Relaxed structures: ScPb2NbO6

One point defect at a time was put into ScPb2NbO6: O vacancy (next to 1 Nb); Nb interstitial. The perfect cell has 30 atoms. Its lattice was held, and the atoms relaxed.

ScPb2NbO6 (Amm2), relaxed in LDA (Quantum ESPRESSO):
{"group": "Amm2", "cell": {"a": 7.971, "b": 5.73, "c": 5.812}, "sites": [["Nb", "2b", 0.5, 0, 0.4908], ["O", "4c", 0.2613, 0, 0.5584], ["O", "4d", 0, 0.2318, 0.7961], ["O", "4e", 0.5, 0.248, 0.7874], ["Pb", "4c", 0.224, 0, 0.963], ["Sc", "2a", 0, 0, 0.5133]]}

A neutral O vacancy (next to 1 Nb) in ScPb2NbO6 (Amm2), 30-atom cell, relaxed in LDA (Quantum ESPRESSO):
29
Lattice="0 0 -5.8117 -7.9712 0 0 0 8.5945 2.9059" pbc="T T T"
O -3.986 1.515 -4.264
O -3.986 4.347 -4.274
O -0.001 1.486 -4.229
O -0.001 4.161 -4.055
O -5.881 0.014 -2.97
O -2.092 0.014 -2.97
Pb -6.293 2.702 -2.976
Pb -1.68 2.702 -2.976
Nb -3.986 5.507 -2.818
Sc -0.001 5.755 -2.796
O -5.873 5.922 -2.676
O -2.1 5.922 -2.676
Nb -3.986 0.032 -2.565
Pb -5.965 8.344 -2.458
Pb -2.008 8.344 -2.458
O -0.001 1.638 -1.581
O -0.001 7.367 -1.528
O -3.986 1.544 -1.393
O -3.986 4.381 -1.335
O -0.001 4.552 -1.095
Sc -0.001 2.799 0.048
Nb -3.986 2.797 0.147
Pb -6.224 5.569 0.106
Pb -1.749 5.569 0.106
O -5.902 3.055 0.159
O -2.071 3.055 0.159
Sc -0.001 8.53 0.17
O -0.001 6.908 1.321
O -3.986 7.16 1.469

A neutral Nb interstitial in ScPb2NbO6 (Amm2), 30-atom cell, spin-polarized, relaxed in LDA (Quantum ESPRESSO):
31
Lattice="0 0 -5.8117 -7.9712 0 0 0 8.5945 2.9059" pbc="T T T"
Nb -3.934 0.047 -5.303
O -0.128 1.436 -4.276
O -4.115 4.458 -4.251
O -3.936 1.621 -4.022
O -7.906 4.059 -3.909
Pb -6.177 2.824 -2.934
Pb -1.737 2.836 -2.946
Sc -0.01 0.047 -2.814
Sc -7.966 5.7 -2.791
Nb -4 5.661 -2.769
Nb -3.952 0.047 -2.682
O -2.041 0.047 -2.553
O -2.081 5.65 -2.626
O -5.922 5.913 -2.578
O -5.93 0.047 -2.541
O -0.007 1.835 -1.595
O -0.128 7.251 -1.37
O -4.115 4.23 -1.345
O -3.954 1.406 -1.07
O -3.936 7.066 -1.116
O -7.906 4.628 -1.003
Pb -6.538 0.047 -0.124
Pb -1.306 0.047 -0.034
Pb -6.177 5.864 -0.028
Pb -1.737 5.852 -0.04
Sc -7.966 2.988 0.115
Nb -4 3.027 0.136
O -5.922 2.775 0.327
O -2.081 3.037 0.28
O -0.007 6.853 1.311
O -3.954 7.282 1.836
